NdNi3C (Pm-3m)

The starting structure is that of PrRh3C (Pm-3m), with Pr replaced by Nd and Rh replaced by Ni.

How was it computed?
Structure relaxed by PBEsol in the program VASP. Relaxed separately: the machine-learned potential SevenNet-l3i5.

Computing times, on virtual CPUs of a shared server
Method | k-points | One run
PBEsol (VASP) | 10×10×10 | 3 min on 2 CPUs
SevenNet-l3i5 | n/a | under 1 s on 1 CPU
One run is the wall time to compute the 5-atom cell from scratch, at fixed geometry with those k-points, plus any analysis of its bands, orbitals and charges, which differs between methods.

A machine-learned potential finds that this structure, once disturbed, distorts and gains at least 80 meV per atom. The density of states is a broadened average over interpolated bands, and can be 20% or more from the value at the Fermi level itself. The formation energy's elemental references include diamond-cubic C. PBEsol: Without U the 4f levels lie too near the Fermi level. Bulk NdNi3C was computed with parallel spins. At its relaxed geometry under PBEsol, the lower of two antiparallel starts ends about 20 meV per magnetic atom higher, and no other order was tried. The k-mesh alone can make changes of about 3% in the density of states, so its trend here is hardly resolved.

Where are the atoms?
The crystal is cubic (Pm-3m). Its primitive cell in extended XYZ format, in Å:
5
Lattice="3.965 0 0 0 3.965 0 0 0 3.965" pbc="T T T"
C 1.982 1.982 1.982
Ni 0 1.982 1.982
Ni 1.982 1.982 0
Ni 1.982 0 1.982
Nd 0 0 0

What is known of its stability?
At 0 K, SevenNet-l3i5 finds it unstable, with imaginary vibration at the zone centre (down to 116i cm⁻¹).

What does the calculation predict?
Property | PBEsol | SevenNet-l3i5
Formation energy (eV/atom) | −0.085 | −0.093
Spin moment per atom (μB) | 0.48 | n/a
Volume per atom (Å³) | 12.47 | 12.90
Bulk modulus (GPa) | n/a | 135
Density of states at E_F (states/eV per atom) | 1.88 | n/a

It has no band gap in PBEsol, and the states at the Fermi level are mainly Nd f and Ni d.